Relaxed structures: In3GaAs2Sb2

In In3GaAs2Sb2, one In atom in 12 (site 2 of 2) was replaced by Al or Pb. All runs used one cell of 32 atoms, in which the atoms and the lattice relaxed.

Al substituting for In (site 2 of 2) in In3GaAs2Sb2 (Pmm2), 1 in 12, relaxed in r2SCAN:
32
Lattice="8.7412 0.0012 -6.2136 -8.7412 0.0012 -6.2136 0 8.7863 6.2119" pbc="T T T"
In -0.013 4.415 -7.852
Sb -4.368 2.09 -6.294
Sb -0.003 2.09 -6.294
Sb 4.373 2.125 -6.29
Sb -0.106 6.692 -6.198
In 6.556 2.097 -4.552
In -2.185 2.167 -4.558
In 2.156 6.656 -4.555
In -6.554 2.123 -4.546
In 2.184 2.123 -4.546
Al -2.185 6.657 -4.533
As -6.568 4.397 -3.156
As 2.197 4.397 -3.156
As 6.556 4.378 -3.164
As -2.185 4.508 -3.248
As -2.185 0.022 -2.954
As -2.185 8.678 -3.03
As 2.198 8.775 -2.942
In -4.353 4.417 -1.696
In -0.017 4.417 -1.696
Ga -4.361 8.762 -1.662
Ga -0.01 8.762 -1.662
In 4.383 4.414 -1.639
Ga 4.389 8.777 -1.611
Sb -0.003 2.123 -0.077
Sb -4.384 6.682 -0.058
Sb 0.014 6.682 -0.058
Sb 4.476 6.69 0.015
In -2.185 6.658 1.667
In 2.215 6.654 1.659
As 2.172 8.774 3.272
Ga -0.018 8.776 4.603

Al substituting for In (site 2 of 2) in In3GaAs2Sb2 (Pmm2), 1 in 12, relaxed in PBEsol:
32
Lattice="8.7032 0.0012 -6.1881 -8.7032 0.0012 -6.1881 0 8.7495 6.1864" pbc="T T T"
In -0.012 4.396 -7.818
Sb -4.351 2.081 -6.267
Sb -0.001 2.081 -6.267
Sb 4.353 2.116 -6.264
Sb -0.106 6.664 -6.175
In -6.526 2.115 -4.526
In 2.175 2.115 -4.526
In 6.527 2.088 -4.535
In -2.176 2.155 -4.54
Al -2.176 6.629 -4.512
In 2.145 6.628 -4.538
As 6.527 4.359 -3.15
As -2.176 4.482 -3.232
As -6.539 4.379 -3.142
As 2.188 4.379 -3.142
As -2.176 8.647 -3.014
As -2.176 0.022 -2.942
As 2.188 8.738 -2.931
In -4.334 4.399 -1.687
In -0.018 4.399 -1.687
Ga -4.341 8.726 -1.658
Ga -0.011 8.726 -1.658
In 4.364 4.395 -1.63
Ga 4.368 8.741 -1.609
Sb -0.001 2.115 -0.076
Sb -4.364 6.655 -0.056
Sb 0.013 6.655 -0.056
Sb 4.457 6.662 0.013
In -2.176 6.63 1.662
In 2.206 6.627 1.65
As 2.164 8.737 3.257
Ga -0.016 8.74 4.579

Pb substituting for In (site 2 of 2) in In3GaAs2Sb2 (Pmm2), 1 in 12, relaxed in r2SCAN:
32
Lattice="8.7833 0.0053 -6.263 -8.7833 0.0053 -6.263 0 8.8976 6.2555" pbc="T T T"
As 2.191 0.016 -9.25
As -2.196 0.147 -9.164
In -0.006 4.439 -7.964
Ga -4.413 0.027 -7.887
Ga 0.021 0.027 -7.887
Ga 4.39 0.02 -7.929
Sb 0.062 6.779 -6.402
Sb 4.384 2.124 -6.324
Sb -4.399 2.15 -6.321
Sb 0.007 2.15 -6.321
In -2.196 2.098 -4.589
In -6.589 2.163 -4.579
In 2.197 2.163 -4.579
In 6.587 2.201 -4.599
Pb -2.196 6.748 -4.552
In 2.206 6.753 -4.584
As -6.587 4.457 -3.204
As 2.195 4.457 -3.204
As 6.587 4.473 -3.208
As -2.196 4.324 -3.131
As 2.201 0.011 -2.986
Ga 0.002 0.015 -1.666
In -4.414 4.433 -1.66
In 0.022 4.433 -1.66
In 4.397 4.433 -1.701
Sb 0.008 2.118 -0.061
Sb -4.388 6.774 -0.083
Sb -0.003 6.774 -0.083
Sb 4.329 6.773 -0.139
In -2.196 6.74 1.665
In 2.186 6.748 1.679
As -2.196 8.868 3.279

Pb substituting for In (site 2 of 2) in In3GaAs2Sb2 (Pmm2), 1 in 12, relaxed in PBEsol:
32
Lattice="8.7478 0.0066 -6.2339 -8.7478 0.0066 -6.2339 0 8.8546 6.2244" pbc="T T T"
As 2.187 0.02 -9.204
As -2.187 0.129 -9.128
Ga -4.399 0.021 -7.857
Ga 0.025 0.021 -7.857
Ga 4.376 0.026 -7.896
In -0.009 4.416 -7.925
Sb 0.072 6.749 -6.372
Sb -4.379 2.138 -6.294
Sb 0.005 2.138 -6.294
Sb 4.367 2.119 -6.295
In -2.187 2.098 -4.568
In -6.561 2.153 -4.56
In 2.187 2.153 -4.56
In 6.561 2.185 -4.576
Pb -2.187 6.719 -4.551
In 2.2 6.721 -4.554
As -6.562 4.434 -3.186
As 2.188 4.434 -3.186
As 6.561 4.451 -3.194
As -2.187 4.325 -3.122
As 2.187 0.013 -2.97
Ga -0.002 0.02 -1.662
In -4.397 4.417 -1.652
In 0.023 4.417 -1.652
In 4.383 4.41 -1.691
Sb 0.007 2.112 -0.061
Sb -4.373 6.742 -0.079
Sb -0.001 6.742 -0.079
Sb 4.302 6.743 -0.138
In -2.187 6.709 1.656
In 2.174 6.715 1.68
As -2.187 8.831 3.26
